Relaxed structures: AgC4N3

In AgC4N3, one Ag atom in 4 was replaced by Sc, Br or Ir. All runs used one cell of 32 atoms, in which the atoms and the lattice relaxed.

AgC4N3 (Ima2), relaxed in vdW-DF-cx (SIESTA):
{"group": "Ima2", "cell": {"a": 7.979, "b": 9.302, "c": 6.401}, "sites": [["Ag", "4b", 0.25, 0.6401, 0.5027], ["C", "4b", 0.25, 0.053, 0.4312], ["C", "4b", 0.25, 0.1254, 0.6271], ["C", "8c", 0.0942, 0.1626, 0.7206], ["N", "4b", 0.25, 0.5028, 0.7633], ["N", "8c", 0.0404, 0.6946, 0.2891]]}

Br substituting for Ag in AgC4N3 (Ima2), 1 in 4, relaxed in r2SCAN+rVV10 (our DFT code) (doubtful):
32
Lattice="0.1462 -0.0494 -6.5442 -7.7265 0.0552 0.1821 -0.0943 9.6096 0.0845" pbc="T T T"
Ag -1.687 1.28 -6.378
Ag -5.613 8.275 -6.074
C -1.85 5.89 -5.841
C -5.672 3.467 -5.514
C -3.101 6.298 -5.341
C -0.694 6.146 -5.157
C -6.923 3.116 -5.011
N -4.161 6.617 -4.995
C -4.477 3.089 -4.897
N -0.275 2.792 -4.841
N -1.802 9.357 -4.778
N -3.468 2.782 -4.415
N -7.416 6.511 -4.445
N -5.702 9.555 -4.308
C -1.896 8.989 -3.679
C -5.689 0.544 -3.403
Ag -1.735 3.249 -3.07
Br -6.499 5.794 -2.807
C -1.994 8.526 -2.368
C -5.758 1.316 -2.235
C -3.237 8.323 -1.76
C -7 1.682 -1.73
C -4.571 1.685 -1.6
N -1.884 4.866 -1.62
C -0.844 8.33 -1.595
N -0.34 1.934 -1.547
N -4.246 8.156 -1.211
N -3.557 1.988 -1.115
N -5.786 5.1 -0.967
N -7.637 8.213 -0.746
C -1.933 5.327 -0.558
C -5.787 4.358 -0.074

Br substituting for Ag in AgC4N3 (Ima2), 1 in 4, relaxed in rVV10 (our DFT code):
32
Lattice="0.1501 -0.0234 -6.5951 -7.7718 0.0921 0.1866 -0.1401 9.836 0.0442" pbc="T T T"
Ag -1.7 1.307 -6.443
Ag -5.708 8.558 -6.187
C -1.887 6.107 -5.865
C -5.703 3.61 -5.57
C -3.158 6.523 -5.4
C -0.738 6.389 -5.17
C -6.965 3.285 -5.06
N -4.235 6.85 -5.086
N -0.278 2.933 -4.877
C -4.516 3.239 -4.917
N -1.864 9.647 -4.838
N -7.496 6.812 -4.461
N -3.511 2.936 -4.404
N -5.784 9.862 -4.428
C -1.964 9.233 -3.747
C -5.731 0.609 -3.464
Ag -1.726 3.415 -3.104
Br -6.532 5.976 -2.872
C -2.068 8.721 -2.447
C -5.809 1.356 -2.272
C -7.058 1.712 -1.758
C -3.319 8.525 -1.837
C -0.912 8.491 -1.679
C -4.622 1.715 -1.612
N -0.358 1.928 -1.566
N -1.859 4.943 -1.551
N -4.335 8.36 -1.282
N -3.612 2.012 -1.1
N -5.753 5.109 -1.072
N -7.741 8.379 -0.831
C -1.943 5.462 -0.511
C -5.79 4.427 -0.124

Br substituting for Ag in AgC4N3 (Ima2), 1 in 4, relaxed in vdW-DF-cx (SIESTA):
32
Lattice="0.1299 -0.0794 -6.5572 -7.8436 0.0445 0.1609 -0.0832 9.3109 0.131" pbc="T T T"
Ag -1.762 1.222 -6.444
Ag -5.721 7.99 -6.048
C -1.87 5.627 -5.866
C -5.761 3.259 -5.495
C -3.126 6.008 -5.286
C -0.666 5.864 -5.192
C -7.033 2.908 -4.963
C -4.529 2.837 -4.918
N -4.214 6.296 -4.883
N -1.866 8.962 -4.855
N -0.314 2.602 -4.793
N -3.462 2.495 -4.497
N -7.461 6.235 -4.518
N -5.831 9.115 -4.218
C -1.948 8.674 -3.695
C -5.819 0.463 -3.357
Ag -1.812 3.148 -3.129
Br -6.557 5.593 -2.775
C -2.028 8.293 -2.329
C -5.861 1.314 -2.209
N -1.978 4.818 -1.777
C -7.116 1.712 -1.685
C -3.283 8.086 -1.684
C -4.633 1.718 -1.617
C -0.839 8.105 -1.562
N -0.373 2 -1.489
N -3.56 2.05 -1.194
N -4.31 7.909 -1.098
N -5.902 5.097 -0.867
N -7.698 7.978 -0.744
C -1.983 5.182 -0.639
C -5.878 4.246 -0.02
